Relaxed structures: InGaSe3

Superlattices of InGaSe3 and InAlSe3 were built with (0001) interfaces. Each has n planes of Ga and then n of Al, and n was varied. Indices refer to the conventional cell of the ordered crystal (R3m). Each stands free: its atoms and lattice relaxed, so the two kinds of layer share one in-plane lattice. The two pure crystals are given unstrained, in the same structure.

InGaSe3 (R3m), relaxed in r2SCAN+D3(BJ) (VASP):
{"group": "R3m", "cell": {"a": 3.921, "c": 28.686}, "sites": [["Ga", "3a", 0, 0, 0.8081], ["In", "3a", 0, 0, 0.3347], ["Se", "3a", 0, 0, 0.1776], ["Se", "3a", 0, 0, 0.7265], ["Se", "3a", 0, 0, 0.9532]]}

InGaSe3 (R3m), relaxed in rev-vdW-DF2 (VASP):
{"group": "R3m", "cell": {"a": 3.957, "c": 28.711}, "sites": [["Ga", "3a", 0, 0, 0.7913], ["In", "3a", 0, 0, 0.2658], ["Se", "3a", 0, 0, 0.4208], ["Se", "3a", 0, 0, 0.6481], ["Se", "3a", 0, 0, 0.874]]}

In2AlGaSe6 (R3m), 1 + 1 superlattice, relaxed in rev-vdW-DF2 (VASP):
{"group": "R3m", "cell": {"a": 3.952, "c": 57.413}, "sites": [["Al", "3a", 0, 0, 0.9044], ["Ga", "3a", 0, 0, 0.4043], ["In", "3a", 0, 0, 0.1673], ["In", "3a", 0, 0, 0.667], ["Se", "3a", 0, 0, 0.0896], ["Se", "3a", 0, 0, 0.363], ["Se", "3a", 0, 0, 0.4762], ["Se", "3a", 0, 0, 0.5888], ["Se", "3a", 0, 0, 0.8635], ["Se", "3a", 0, 0, 0.9759]]}

In2AlGaSe6 (R3m), 2 + 2 superlattice, relaxed in r2SCAN+D3(BJ) (VASP):
{"group": "R3m", "cell": {"a": 3.919, "c": 114.579}, "sites": [["Al", "3a", 0, 0, 0.098], ["Al", "3a", 0, 0, 0.8479], ["Ga", "3a", 0, 0, 0.348], ["Ga", "3a", 0, 0, 0.5979], ["In", "3a", 0, 0, 0.2162], ["In", "3a", 0, 0, 0.4663], ["In", "3a", 0, 0, 0.7164], ["In", "3a", 0, 0, 0.9663], ["Se", "3a", 0, 0, 0.0056], ["Se", "3a", 0, 0, 0.0618], ["Se", "3a", 0, 0, 0.1182], ["Se", "3a", 0, 0, 0.2555], ["Se", "3a", 0, 0, 0.3117], ["Se", "3a", 0, 0, 0.3684], ["Se", "3a", 0, 0, 0.5059], ["Se", "3a", 0, 0, 0.5616], ["Se", "3a", 0, 0, 0.6183], ["Se", "3a", 0, 0, 0.756], ["Se", "3a", 0, 0, 0.8117], ["Se", "3a", 0, 0, 0.8681]]}

In2AlGaSe6 (R3m), 2 + 2 superlattice, relaxed in rev-vdW-DF2 (VASP):
{"group": "R3m", "cell": {"a": 3.953, "c": 114.767}, "sites": [["Al", "3a", 0, 0, 0.1522], ["Al", "3a", 0, 0, 0.9021], ["Ga", "3a", 0, 0, 0.4022], ["Ga", "3a", 0, 0, 0.6521], ["In", "3a", 0, 0, 0.0336], ["In", "3a", 0, 0, 0.2835], ["In", "3a", 0, 0, 0.5336], ["In", "3a", 0, 0, 0.7837], ["Se", "3a", 0, 0, 0.1318], ["Se", "3a", 0, 0, 0.188], ["Se", "3a", 0, 0, 0.2444], ["Se", "3a", 0, 0, 0.3815], ["Se", "3a", 0, 0, 0.4381], ["Se", "3a", 0, 0, 0.4945], ["Se", "3a", 0, 0, 0.6314], ["Se", "3a", 0, 0, 0.688], ["Se", "3a", 0, 0, 0.7449], ["Se", "3a", 0, 0, 0.8817], ["Se", "3a", 0, 0, 0.9379], ["Se", "3a", 0, 0, 0.9948]]}

InAlSe3 (R3m), relaxed in r2SCAN+D3(BJ) (VASP):
{"group": "R3m", "cell": {"a": 3.915, "c": 28.632}, "sites": [["Al", "3a", 0, 0, 0.7917], ["In", "3a", 0, 0, 0.2652], ["Se", "3a", 0, 0, 0.4237], ["Se", "3a", 0, 0, 0.6468], ["Se", "3a", 0, 0, 0.8726]]}

InAlSe3 (R3m), relaxed in rev-vdW-DF2 (VASP):
{"group": "R3m", "cell": {"a": 3.946, "c": 28.703}, "sites": [["Al", "3a", 0, 0, 0.8087], ["In", "3a", 0, 0, 0.3344], ["Se", "3a", 0, 0, 0.1777], ["Se", "3a", 0, 0, 0.727], ["Se", "3a", 0, 0, 0.9521]]}
